Orthorhombic Al5NP4 from first principles

The starting structure is that of AlP (F-43m), with 1/5 of the P replaced by N in one ordered arrangement.

VASP relaxed the cell in PBE, with PBE PAW potentials (N, Al, P), a 520 eV cutoff, Gaussian smearing of 0.02 eV. That geometry also served for SCAN (VASP). A copy was also relaxed with the machine-learned potential PET-OMAD-S.

Computing times, on virtual CPUs of a shared server
Method | k-points | One run
PBE (VASP) | 6×6×6 | 2.9 min on 1 CPU
SCAN (VASP) | 6×6×6 | 5.5 min on 2 CPUs
PET-OMAD-S | n/a | under 1 s on 1 CPU
One run is the wall time to compute the 10-atom cell from scratch, at fixed geometry with those k-points, plus any analysis of its bands, orbitals and charges, which differs between methods.

The formation energy's elemental references include orthorhombic P.

Property | PBE | PET-OMAD-S | SCAN
Band gap (eV) | 0.61 | n/a | 0.92
Formation energy (eV/atom) | −0.654 | −0.629 | n/a
Volume per atom (Å³) | 18.35 | 17.97 | n/a
Bulk modulus (GPa) | 92 | 94 | n/a
Harmonic-mean electron mass (m_e) | 0.453 | n/a | 0.448
Harmonic-mean hole mass (m_e) | 0.44 | n/a | 0.44
Shear modulus (GPa) | 53 | 49 | n/a
Highest TO phonon at Γ (cm⁻¹) | 634 | 636 | n/a

In PBE the gap is direct; the valence edge is mainly P p. The tight-binding model GFN1-xTB disagrees on the highest TO phonon at Γ, giving 471 cm⁻¹.

At 0 K, PBE finds no imaginary vibration at the zone centre.

data_Al5NP4
_symmetry_space_group_name_H-M 'Imm2'
_symmetry_Int_Tables_number 44
_cell_length_a 3.729
_cell_length_b 18.862
_cell_length_c 5.219
_cell_angle_alpha 90
_cell_angle_beta 90
_cell_angle_gamma 90
loop_
_atom_site_label
_atom_site_fract_x
_atom_site_fract_y
_atom_site_fract_z
N1 0.5 0 0.259
Al1 0 0.4174 0.9782
Al2 0 0 0.0671
Al3 0 0.2003 0.981
P1 0 0.0919 0.7535
P2 0 0.3076 0.7492